Relaxed structures: AlCu

A uniaxial stress strained AlCu along [001]. Positive strain is tensile. The atoms and the rest of the lattice relaxed, so that the only stress is the imposed one.

AlCu (C2/m), +1.5% uniaxial strain along [001], relaxed in r2SCAN (VASP):
{"group": "C2/m", "cell": {"a": 12.003, "b": 4.051, "c": 6.957, "beta": 125.42}, "sites": [["Al", "2d", 0, 0.5, 0.5], ["Al", "4i", 0.1212, 0.5, 0.2413], ["Al", "4i", 0.1551, 0, 0.8486], ["Cu", "2a", 0, 0, 0], ["Cu", "4i", 0.1106, 0, 0.447], ["Cu", "4i", 0.243, 0.5, 0.7278]]}

AlCu (C2/m), +1.5% uniaxial strain along [001], relaxed in LDA (VASP):
{"group": "C2/m", "cell": {"a": 11.874, "b": 4.01, "c": 6.882, "beta": 125.35}, "sites": [["Al", "2d", 0, 0.5, 0.5], ["Al", "4i", 0.1216, 0.5, 0.0023], ["Al", "4i", 0.1545, 0, 0.4596], ["Cu", "2a", 0, 0, 0], ["Cu", "4i", 0.111, 0, 0.7748], ["Cu", "4i", 0.2428, 0.5, 0.7594]]}

AlCu (C2/m), +1.5% uniaxial strain along [001], relaxed in PBE (SIESTA):
{"group": "C2/m", "cell": {"a": 12.142, "b": 4.115, "c": 7.049, "beta": 125.41}, "sites": [["Al", "2d", 0, 0.5, 0.5], ["Al", "4i", 0.1201, 0.5, 0.24], ["Al", "4i", 0.1558, 0, 0.8496], ["Cu", "2a", 0, 0, 0], ["Cu", "4i", 0.1111, 0, 0.4472], ["Cu", "4i", 0.2435, 0.5, 0.7265]]}

AlCu (C2/m), +3% uniaxial strain along [001], relaxed in r2SCAN (VASP):
{"group": "C2/m", "cell": {"a": 12.039, "b": 4.034, "c": 7.06, "beta": 125.82}, "sites": [["Al", "2d", 0, 0.5, 0.5], ["Al", "4i", 0.1206, 0.5, 0.9983], ["Al", "4i", 0.1546, 0, 0.4615], ["Cu", "2a", 0, 0, 0], ["Cu", "4i", 0.1115, 0, 0.7753], ["Cu", "4i", 0.2437, 0.5, 0.757]]}

AlCu (C2/m), +3% uniaxial strain along [001], relaxed in LDA (VASP):
{"group": "C2/m", "cell": {"a": 11.908, "b": 3.992, "c": 6.984, "beta": 125.75}, "sites": [["Al", "2d", 0, 0.5, 0.5], ["Al", "4i", 0.121, 0.5, 0.9997], ["Al", "4i", 0.1539, 0, 0.4594], ["Cu", "2a", 0, 0, 0], ["Cu", "4i", 0.112, 0, 0.7759], ["Cu", "4i", 0.2434, 0.5, 0.7581]]}

AlCu (C2/m), +3% uniaxial strain along [001], relaxed in PBE (SIESTA):
{"group": "C2/m", "cell": {"a": 12.193, "b": 4.097, "c": 7.153, "beta": 125.91}, "sites": [["Al", "2d", 0, 0.5, 0.5], ["Al", "4i", 0.1194, 0.5, 0.2413], ["Al", "4i", 0.1551, 0, 0.8486], ["Cu", "2a", 0, 0, 0], ["Cu", "4i", 0.1123, 0, 0.4481], ["Cu", "4i", 0.2441, 0.5, 0.729]]}

AlCu (C2/m), +4.5% uniaxial strain along [001], relaxed in r2SCAN (VASP):
{"group": "C2/m", "cell": {"a": 12.077, "b": 4.016, "c": 7.163, "beta": 126.19}, "sites": [["Al", "2d", 0, 0.5, 0.5], ["Al", "4i", 0.1201, 0.5, 0.996], ["Al", "4i", 0.1541, 0, 0.4613], ["Cu", "2a", 0, 0, 0], ["Cu", "4i", 0.1123, 0, 0.7762], ["Cu", "4i", 0.2442, 0.5, 0.7559]]}

AlCu (C2/m), +4.5% uniaxial strain along [001], relaxed in LDA (VASP):
{"group": "C2/m", "cell": {"a": 11.948, "b": 3.974, "c": 7.086, "beta": 126.16}, "sites": [["Al", "2d", 0, 0.5, 0.5], ["Al", "4i", 0.1206, 0.5, 0.9974], ["Al", "4i", 0.1534, 0, 0.459], ["Cu", "2a", 0, 0, 0], ["Cu", "4i", 0.1128, 0, 0.7766], ["Cu", "4i", 0.244, 0.5, 0.7569]]}

AlCu (C2/m), +4.5% uniaxial strain along [001], relaxed in PBE (SIESTA):
{"group": "C2/m", "cell": {"a": 12.24, "b": 4.079, "c": 7.258, "beta": 126.34}, "sites": [["Al", "2d", 0, 0.5, 0.5], ["Al", "4i", 0.1189, 0.5, 0.9952], ["Al", "4i", 0.1544, 0, 0.4611], ["Cu", "2a", 0, 0, 0], ["Cu", "4i", 0.1133, 0, 0.7776], ["Cu", "4i", 0.2447, 0.5, 0.7577]]}

AlCu (C2/m), +4.5% uniaxial strain along [001], other dimensions held, relaxed in r2SCAN (VASP):
{"group": "C2/m", "cell": {"a": 12.138, "b": 4.066, "c": 7.163, "beta": 126.07}, "sites": [["Al", "2d", 0, 0.5, 0.5], ["Al", "4i", 0.1202, 0.5, 0.2436], ["Al", "4i", 0.1544, 0, 0.8467], ["Cu", "2a", 0, 0, 0], ["Cu", "4i", 0.1122, 0, 0.4483], ["Cu", "4i", 0.2442, 0.5, 0.7321]]}

AlCu (C2/m), +4.5% uniaxial strain along [001], other dimensions held, relaxed in LDA (VASP):
{"group": "C2/m", "cell": {"a": 12.025, "b": 4.026, "c": 7.086, "beta": 126.09}, "sites": [["Al", "2d", 0, 0.5, 0.5], ["Al", "4i", 0.1209, 0.5, 0.9985], ["Al", "4i", 0.1536, 0, 0.4596], ["Cu", "2a", 0, 0, 0], ["Cu", "4i", 0.1127, 0, 0.7767], ["Cu", "4i", 0.2439, 0.5, 0.7573]]}

AlCu (C2/m), +4.5% uniaxial strain along [001], other dimensions held, relaxed in PBE (SIESTA):
{"group": "C2/m", "cell": {"a": 12.277, "b": 4.13, "c": 7.258, "beta": 126.08}, "sites": [["Al", "2d", 0, 0.5, 0.5], ["Al", "4i", 0.1191, 0.5, 0.242], ["Al", "4i", 0.1548, 0, 0.8478], ["Cu", "2a", 0, 0, 0], ["Cu", "4i", 0.113, 0, 0.4487], ["Cu", "4i", 0.2446, 0.5, 0.7308]]}
